Relaxed structures: HfZrNb2O8

Biaxial strain was applied to HfZrNb2O8 in the (001) plane. Positive strain is tensile. The atoms and the rest of the lattice relaxed, so that the only stress is the imposed one.

HfZrNb2O8 (P-4m2), -3% biaxial strain in the (001) plane, relaxed in PBE (VASP):
{"group": "P-4m2", "cell": {"a": 3.478, "c": 10.52}, "sites": [["Hf", "1d", 0, 0, 0.5], ["Nb", "2f", 0.5, 0.5, 0.2509], ["O", "2g", 0, 0.5, 0.1019], ["O", "2g", 0, 0.5, 0.3471], ["O", "2g", 0, 0.5, 0.5997], ["O", "2g", 0, 0.5, 0.8446], ["Zr", "1a", 0, 0, 0]]}

HfZrNb2O8 (P-4m2), -1.5% biaxial strain in the (001) plane, relaxed in PBE (VASP):
{"group": "P-4m2", "cell": {"a": 3.532, "c": 10.409}, "sites": [["Hf", "1d", 0, 0, 0.5], ["Nb", "2f", 0.5, 0.5, 0.2508], ["O", "2g", 0, 0.5, 0.1015], ["O", "2g", 0, 0.5, 0.3466], ["O", "2g", 0, 0.5, 0.5994], ["O", "2g", 0, 0.5, 0.8444], ["Zr", "1a", 0, 0, 0]]}

HfZrNb2O8 (P-4m2), +1.5% biaxial strain in the (001) plane, relaxed in PBE (VASP):
{"group": "P-4m2", "cell": {"a": 3.64, "c": 10.251}, "sites": [["Hf", "1d", 0, 0, 0.5], ["Nb", "2f", 0.5, 0.5, 0.2506], ["O", "2g", 0, 0.5, 0.0997], ["O", "2g", 0, 0.5, 0.3449], ["O", "2g", 0, 0.5, 0.5978], ["O", "2g", 0, 0.5, 0.8431], ["Zr", "1a", 0, 0, 0]]}

HfZrNb2O8 (P-4m2), +3% biaxial strain in the (001) plane, relaxed in PBE (VASP):
{"group": "P-4m2", "cell": {"a": 3.693, "c": 10.193}, "sites": [["Hf", "1d", 0, 0, 0.5], ["Nb", "2f", 0.5, 0.5, 0.2506], ["O", "2g", 0, 0.5, 0.0986], ["O", "2g", 0, 0.5, 0.3439], ["O", "2g", 0, 0.5, 0.5967], ["O", "2g", 0, 0.5, 0.8421], ["Zr", "1a", 0, 0, 0]]}

HfZrNb2O8 (P-4m2), +3% biaxial strain in the (001) plane, other dimensions held, relaxed in PBE (VASP):
{"group": "P-4m2", "cell": {"a": 3.693, "c": 10.322}, "sites": [["Hf", "1d", 0, 0, 0.5], ["Nb", "2f", 0.5, 0.5, 0.2506], ["O", "2g", 0, 0.5, 0.0964], ["O", "2g", 0, 0.5, 0.3418], ["O", "2g", 0, 0.5, 0.5945], ["O", "2g", 0, 0.5, 0.84], ["Zr", "1a", 0, 0, 0]]}
